Relaxed structures: GeSi7

In GeSi7, one Ge atom in 4 was replaced by Sn, Sb or Bi. All runs used one cell of 32 atoms, in which the atoms and the lattice relaxed.

GeSi7 (P3m1), relaxed in r2SCAN (VASP):
{"group": "P3m1", "cell": {"a": 3.857, "c": 12.663}, "sites": [["Ge", "1a", 0, 0, 0.4068], ["Si", "1a", 0, 0, 0.0925], ["Si", "1a", 0, 0, 0.596], ["Si", "1a", 0, 0, 0.9068], ["Si", "1b", "1/3", "2/3", 0.1542], ["Si", "1b", "1/3", "2/3", 0.3412], ["Si", "1c", "2/3", "1/3", 0.6574], ["Si", "1c", "2/3", "1/3", 0.845]]}

GeSi7 (P3m1), relaxed in LDA (CP2K):
{"group": "P3m1", "cell": {"a": 3.82, "c": 12.536}, "sites": [["Ge", "1a", 0, 0, 0.5933], ["Si", "1a", 0, 0, 0.0932], ["Si", "1a", 0, 0, 0.4043], ["Si", "1a", 0, 0, 0.9074], ["Si", "1b", "1/3", "2/3", 0.155], ["Si", "1b", "1/3", "2/3", 0.3427], ["Si", "1c", "2/3", "1/3", 0.6584], ["Si", "1c", "2/3", "1/3", 0.8456]]}

Sn substituting for Ge in GeSi7 (P3m1), 1 in 4, relaxed in r2SCAN (VASP):
{"group": "P3m1", "cell": {"a": 7.754, "c": 12.734}, "sites": [["Ge", "3d", 0.5, 0, 0.4065], ["Si", "1a", 0, 0, 0.0928], ["Si", "1a", 0, 0, 0.6072], ["Si", "1a", 0, 0, 0.907], ["Si", "1b", "1/3", "2/3", 0.6575], ["Si", "1b", "1/3", "2/3", 0.845], ["Si", "1c", "2/3", "1/3", 0.1534], ["Si", "1c", "2/3", "1/3", 0.3404], ["Si", "3d", 0.0001, 0.5, 0.9069], ["Si", "3d", 0.0004, 0.5002, 0.596], ["Si", "3d", 0.1677, 0.3353, 0.1521], ["Si", "3d", 0.1736, 0.3471, 0.3374], ["Si", "3d", 0.3346, 0.1673, 0.8463], ["Si", "3d", 0.336, 0.168, 0.6598], ["Si", "3d", 0.5001, 0.0002, 0.0912], ["Sn", "1a", 0, 0, 0.4083]]}

Sn substituting for Ge in GeSi7 (P3m1), 1 in 4, relaxed in PBEsol (VASP):
{"group": "P3m1", "cell": {"a": 7.749, "c": 12.71}, "sites": [["Ge", "3d", 0.5001, 0.0001, 0.4065], ["Si", "1a", 0, 0, 0.0928], ["Si", "1a", 0, 0, 0.6076], ["Si", "1a", 0, 0, 0.9068], ["Si", "1b", "1/3", "2/3", 0.6575], ["Si", "1b", "1/3", "2/3", 0.845], ["Si", "1c", "2/3", "1/3", 0.1534], ["Si", "1c", "2/3", "1/3", 0.3404], ["Si", "3d", 0.0001, 0.5, 0.9068], ["Si", "3d", 0.0004, 0.5002, 0.596], ["Si", "3d", 0.1676, 0.3352, 0.1519], ["Si", "3d", 0.1736, 0.3471, 0.3374], ["Si", "3d", 0.3346, 0.1673, 0.8463], ["Si", "3d", 0.3363, 0.1682, 0.6597], ["Si", "3d", 0.5002, 0.0003, 0.0913], ["Sn", "1a", 0, 0, 0.4085]]}

Sn substituting for Ge in GeSi7 (P3m1), 1 in 4, relaxed in LDA (CP2K):
{"group": "P3m1", "cell": {"a": 7.678, "c": 12.6}, "sites": [["Ge", "3d", 0.5, 0, 0.4064], ["Si", "1a", 0, 0, 0.0929], ["Si", "1a", 0, 0, 0.6065], ["Si", "1a", 0, 0, 0.9069], ["Si", "1b", "1/3", "2/3", 0.6574], ["Si", "1b", "1/3", "2/3", 0.8449], ["Si", "1c", "2/3", "1/3", 0.1536], ["Si", "1c", "2/3", "1/3", 0.3407], ["Si", "3d", 0.0001, 0.5, 0.9068], ["Si", "3d", 0.0004, 0.5002, 0.5957], ["Si", "3d", 0.1676, 0.3352, 0.1524], ["Si", "3d", 0.1732, 0.3465, 0.338], ["Si", "3d", 0.3346, 0.1673, 0.8462], ["Si", "3d", 0.3361, 0.168, 0.6595], ["Si", "3d", 0.5001, 0.0003, 0.0914], ["Sn", "1a", 0, 0, 0.4081]]}

Sb substituting for Ge in GeSi7 (P3m1), 1 in 4, relaxed in r2SCAN (VASP):
{"group": "P3m1", "cell": {"a": 7.765, "c": 12.665}, "sites": [["Ge", "3d", 0.5018, 0.0036, 0.4081], ["Sb", "1a", 0, 0, 0.407], ["Si", "1a", 0, 0, 0.0929], ["Si", "1a", 0, 0, 0.6109], ["Si", "1a", 0, 0, 0.9058], ["Si", "1b", "1/3", "2/3", 0.6581], ["Si", "1b", "1/3", "2/3", 0.8459], ["Si", "1c", "2/3", "1/3", 0.152], ["Si", "1c", "2/3", "1/3", 0.3388], ["Si", "3d", 0.0006, 0.5003, 0.5979], ["Si", "3d", 0.1677, 0.3354, 0.1505], ["Si", "3d", 0.1775, 0.3549, 0.336], ["Si", "3d", 0.3348, 0.1674, 0.8467], ["Si", "3d", 0.3384, 0.1692, 0.6599], ["Si", "3d", 0.5, 0, 0.9058], ["Si", "3d", 0.5002, 0.0005, 0.0912]]}

Sb substituting for Ge in GeSi7 (P3m1), 1 in 4, relaxed in PBEsol (VASP):
{"group": "P3m1", "cell": {"a": 7.754, "c": 12.659}, "sites": [["Ge", "3d", 0.502, 0.0041, 0.4086], ["Sb", "1a", 0, 0, 0.407], ["Si", "1a", 0, 0, 0.0928], ["Si", "1a", 0, 0, 0.6112], ["Si", "1a", 0, 0, 0.9058], ["Si", "1b", "1/3", "2/3", 0.6585], ["Si", "1b", "1/3", "2/3", 0.8458], ["Si", "1c", "2/3", "1/3", 0.1519], ["Si", "1c", "2/3", "1/3", 0.3384], ["Si", "3d", 0.0001, 0.5, 0.9056], ["Si", "3d", 0.0009, 0.5005, 0.5982], ["Si", "3d", 0.1676, 0.3352, 0.1503], ["Si", "3d", 0.1777, 0.3553, 0.3358], ["Si", "3d", 0.3345, 0.1672, 0.8467], ["Si", "3d", 0.3384, 0.1692, 0.66], ["Si", "3d", 0.5003, 0.0006, 0.091]]}

Sb substituting for Ge in GeSi7 (P3m1), 1 in 4, relaxed in LDA (CP2K):
{"group": "P3m1", "cell": {"a": 7.689, "c": 12.534}, "sites": [["Ge", "3d", 0.5019, 0.0037, 0.4082], ["Sb", "1a", 0, 0, 0.407], ["Si", "1a", 0, 0, 0.093], ["Si", "1a", 0, 0, 0.6109], ["Si", "1a", 0, 0, 0.9057], ["Si", "1b", "1/3", "2/3", 0.6581], ["Si", "1b", "1/3", "2/3", 0.8459], ["Si", "1c", "2/3", "1/3", 0.1521], ["Si", "1c", "2/3", "1/3", 0.339], ["Si", "3d", 0, 0.5, 0.9057], ["Si", "3d", 0.0008, 0.5004, 0.5978], ["Si", "3d", 0.1677, 0.3353, 0.1505], ["Si", "3d", 0.1777, 0.3553, 0.3362], ["Si", "3d", 0.3347, 0.1674, 0.8467], ["Si", "3d", 0.3385, 0.1693, 0.6597], ["Si", "3d", 0.5003, 0.0005, 0.0913]]}

Bi substituting for Ge in GeSi7 (P3m1), 1 in 4, relaxed in r2SCAN (VASP):
{"group": "P3m1", "cell": {"a": 7.778, "c": 12.706}, "sites": [["Bi", "1a", 0, 0, 0.4084], ["Ge", "3d", 0.5017, 0.0033, 0.4079], ["Si", "1a", 0, 0, 0.0926], ["Si", "1a", 0, 0, 0.6168], ["Si", "1a", 0, 0, 0.9054], ["Si", "1b", "1/3", "2/3", 0.6581], ["Si", "1b", "1/3", "2/3", 0.8458], ["Si", "1c", "2/3", "1/3", 0.1517], ["Si", "1c", "2/3", "1/3", 0.3385], ["Si", "3d", 0.0007, 0.5003, 0.5977], ["Si", "3d", 0.1681, 0.3363, 0.1498], ["Si", "3d", 0.1807, 0.3614, 0.3342], ["Si", "3d", 0.3354, 0.1677, 0.8471], ["Si", "3d", 0.3392, 0.1696, 0.6609], ["Si", "3d", 0.5001, 0.0002, 0.906], ["Si", "3d", 0.5003, 0.0006, 0.0906]]}

Bi substituting for Ge in GeSi7 (P3m1), 1 in 4, relaxed in PBEsol (VASP):
{"group": "P3m1", "cell": {"a": 7.773, "c": 12.67}, "sites": [["Bi", "1a", 0, 0, 0.4083], ["Ge", "3d", 0.502, 0.0039, 0.4083], ["Si", "1a", 0, 0, 0.0926], ["Si", "1a", 0, 0, 0.6173], ["Si", "1a", 0, 0, 0.905], ["Si", "1b", "1/3", "2/3", 0.6583], ["Si", "1b", "1/3", "2/3", 0.8461], ["Si", "1c", "2/3", "1/3", 0.1513], ["Si", "1c", "2/3", "1/3", 0.3384], ["Si", "3d", 0.0009, 0.5005, 0.5981], ["Si", "3d", 0.168, 0.3361, 0.1493], ["Si", "3d", 0.181, 0.3621, 0.3342], ["Si", "3d", 0.3353, 0.1676, 0.8473], ["Si", "3d", 0.3395, 0.1698, 0.6608], ["Si", "3d", 0.5001, 0.0001, 0.9056], ["Si", "3d", 0.5003, 0.0007, 0.0906]]}

Bi substituting for Ge in GeSi7 (P3m1), 1 in 4, relaxed in LDA (CP2K):
{"group": "P3m1", "cell": {"a": 7.704, "c": 12.562}, "sites": [["Bi", "1a", 0, 0, 0.408], ["Ge", "3d", 0.5018, 0.0037, 0.4081], ["Si", "1a", 0, 0, 0.0928], ["Si", "1a", 0, 0, 0.6165], ["Si", "1a", 0, 0, 0.9053], ["Si", "1b", "1/3", "2/3", 0.6581], ["Si", "1b", "1/3", "2/3", 0.846], ["Si", "1c", "2/3", "1/3", 0.1517], ["Si", "1c", "2/3", "1/3", 0.3387], ["Si", "3d", 0.0009, 0.5005, 0.5977], ["Si", "3d", 0.1681, 0.3361, 0.1497], ["Si", "3d", 0.1809, 0.3618, 0.3347], ["Si", "3d", 0.3353, 0.1676, 0.8472], ["Si", "3d", 0.3395, 0.1697, 0.6606], ["Si", "3d", 0.5, 0.0001, 0.9057], ["Si", "3d", 0.5003, 0.0006, 0.0907]]}
